Relaxed structures: CuAlS2

In CuAlS2, one Cu atom in 8 was replaced by P, Ti or Mo. All runs used one cell of 32 atoms, in which the atoms and the lattice relaxed.

P substituting for Cu in CuAlS2 (I-42d), 1 in 8, relaxed in r2SCAN:
32
Lattice="5.3787 5.2607 -0.1057 5.3782 -5.2598 0.0547 0.0501 -5.103 -10.4952" pbc="T T T"
Cu 5.43 -10.219 -10.403
S 7.151 -6.122 -9.517
S 4.021 -3.805 -9.253
S 6.66 -1.197 -9.302
S 9.395 -3.619 -9.102
P 4.752 -6.95 -8.064
Al 2.82 -5.334 -7.972
Cu 5.409 -2.557 -7.922
Al 8.172 -5.168 -7.816
S 1.442 -4.028 -6.638
S 6.646 -4.018 -6.587
S 4.079 -1.231 -6.584
S 3.763 -6.564 -6.137
Al 5.533 0.027 -5.365
Cu 2.734 -2.677 -5.34
Al 5.421 -5.298 -5.15
Cu 7.93 -2.873 -5.064
S 1.419 -1.319 -3.981
S 4.181 1.262 -3.979
S 4.112 -3.921 -3.93
S 6.68 -1.326 -3.915
Al 5.48 2.666 -2.76
Cu 8.151 0 -2.724
Al 5.38 -2.61 -2.584
Cu 2.741 0.025 -2.636
S 6.79 1.373 -1.456
S 9.539 -1.299 -1.412
S 6.759 -3.87 -1.287
S 4.033 -1.344 -1.275
Cu 5.397 0.113 -0.11
Al 2.839 2.666 -0.14
Al 8.004 2.686 -0.08

P substituting for Cu in CuAlS2 (I-42d), 1 in 8, relaxed in PBEsol:
32
Lattice="5.3095 5.2161 -0.1227 5.3186 -5.2253 0.0556 0.0703 -5.0465 -10.4701" pbc="T T T"
Cu 5.398 -10.12 -10.356
Al 2.689 -7.6 -10.427
S 7.034 -6.068 -9.507
S 6.582 -1.178 -9.286
S 4.016 -3.759 -9.243
S 9.353 -3.591 -9.096
P 4.786 -6.881 -8.011
Al 2.824 -5.28 -7.944
Cu 5.361 -2.513 -7.911
Al 8.1 -5.122 -7.811
S 1.418 -3.956 -6.651
S 6.559 -3.969 -6.596
S 4.034 -1.247 -6.57
S 3.686 -6.542 -6.111
Al 5.487 0.03 -5.367
Cu 2.7 -2.654 -5.335
Al 5.351 -5.269 -5.154
Cu 7.826 -2.89 -5.057
S 1.432 -1.305 -3.986
S 4.114 1.24 -3.972
S 4.033 -3.89 -3.938
S 6.635 -1.326 -3.915
Al 5.416 2.658 -2.765
Cu 8.06 0.001 -2.733
Al 5.314 -2.596 -2.588
Cu 2.705 0.022 -2.637
S 6.72 1.345 -1.469
S 9.43 -1.251 -1.411
S 6.679 -3.876 -1.291
S 3.988 -1.304 -1.281
Al 2.807 2.647 -0.157
Cu 5.329 0.136 -0.142

Ti substituting for Cu in CuAlS2 (I-42d), 1 in 8, spin-polarized, relaxed in r2SCAN:
{"group": "I-4", "cell": {"a": 7.548, "c": 20.966}, "sites": [["Al", "4e", 0, 0, 0.2513], ["Al", "4f", 0, 0.5, 0.5014], ["Al", "8g", 0.2454, 0.2535, 0.3766], ["Cu", "2a", 0, 0, 0], ["Cu", "2b", 0, 0, 0.5], ["Cu", "2c", 0, 0.5, 0.25], ["Cu", "8g", 0.2469, 0.752, 0.3754], ["S", "8g", 0.001, 0.7445, 0.0612], ["S", "8g", 0.0034, 0.2477, 0.3125], ["S", "8g", 0.0045, 0.234, 0.8164], ["S", "8g", 0.0049, 0.7476, 0.5627], ["Ti", "2d", 0, 0.5, 0.75]]}

Ti substituting for Cu in CuAlS2 (I-42d), 1 in 8, spin-polarized, relaxed in PBEsol:
{"group": "I-4", "cell": {"a": 7.486, "c": 20.938}, "sites": [["Al", "4e", 0, 0, 0.2518], ["Al", "4f", 0, 0.5, 0.5012], ["Al", "8g", 0.2457, 0.2535, 0.3766], ["Cu", "2a", 0, 0, 0], ["Cu", "2b", 0, 0, 0.5], ["Cu", "2c", 0, 0.5, 0.25], ["Cu", "8g", 0.2469, 0.7527, 0.3752], ["S", "8g", 0.0011, 0.2509, 0.3125], ["S", "8g", 0.0017, 0.2372, 0.8161], ["S", "8g", 0.0021, 0.7502, 0.5626], ["S", "8g", 0.0025, 0.2525, 0.0613], ["Ti", "2d", 0, 0.5, 0.75]]}

Mo substituting for Cu in CuAlS2 (I-42d), 1 in 8, spin-polarized, relaxed in r2SCAN:
{"group": "I-4", "cell": {"a": 7.548, "c": 21.035}, "sites": [["Al", "4e", 0, 0, 0.2505], ["Al", "4f", 0, 0.5, 0.502], ["Al", "8g", 0.2464, 0.2524, 0.3762], ["Cu", "2a", 0, 0, 0], ["Cu", "2b", 0, 0, 0.5], ["Cu", "2c", 0, 0.5, 0.25], ["Cu", "8g", 0.2427, 0.7491, 0.377], ["Mo", "2d", 0, 0.5, 0.75], ["S", "8g", 0.0014, 0.2293, 0.8187], ["S", "8g", 0.0039, 0.7434, 0.0605], ["S", "8g", 0.0042, 0.2471, 0.3122], ["S", "8g", 0.0046, 0.7481, 0.5629]]}

Mo substituting for Cu in CuAlS2 (I-42d), 1 in 8, spin-polarized, relaxed in PBEsol:
{"group": "I-4", "cell": {"a": 7.472, "c": 21.028}, "sites": [["Al", "4e", 0, 0, 0.2513], ["Al", "4f", 0, 0.5, 0.5016], ["Al", "8g", 0.2471, 0.2512, 0.3758], ["Cu", "2a", 0, 0, 0], ["Cu", "2b", 0, 0, 0.5], ["Cu", "2c", 0, 0.5, 0.25], ["Cu", "8g", 0.243, 0.7487, 0.3772], ["Mo", "2d", 0, 0.5, 0.75], ["S", "8g", 0.0012, 0.2505, 0.3123], ["S", "8g", 0.0015, 0.7506, 0.5627], ["S", "8g", 0.002, 0.7468, 0.0608], ["S", "8g", 0.0024, 0.7667, 0.8179]]}
